Relaxed structures: GaAl2Sb3

In GaAl2Sb3, every Sb atom was replaced by P or As. Each began in the structure of GaAl2Sb3, and the atoms and the lattice relaxed within its symmetry.

GaAl2P3 (Cc), relaxed in PBEsol (VASP):
{"group": "Cc", "cell": {"a": 6.688, "b": 11.583, "c": 6.687, "beta": 109.46}, "sites": [["Al", "4a", 0.0834, 0.4166, 0.4999], ["Al", "4a", 0.0839, 0.2498, 0], ["Ga", "4a", 0.0836, 0.083, 0.4998], ["P", "4a", 0.458, 0.0834, 0.6246], ["P", "4a", 0.4589, 0.417, 0.6254], ["P", "4a", 0.4591, 0.2506, 0.1248]]}
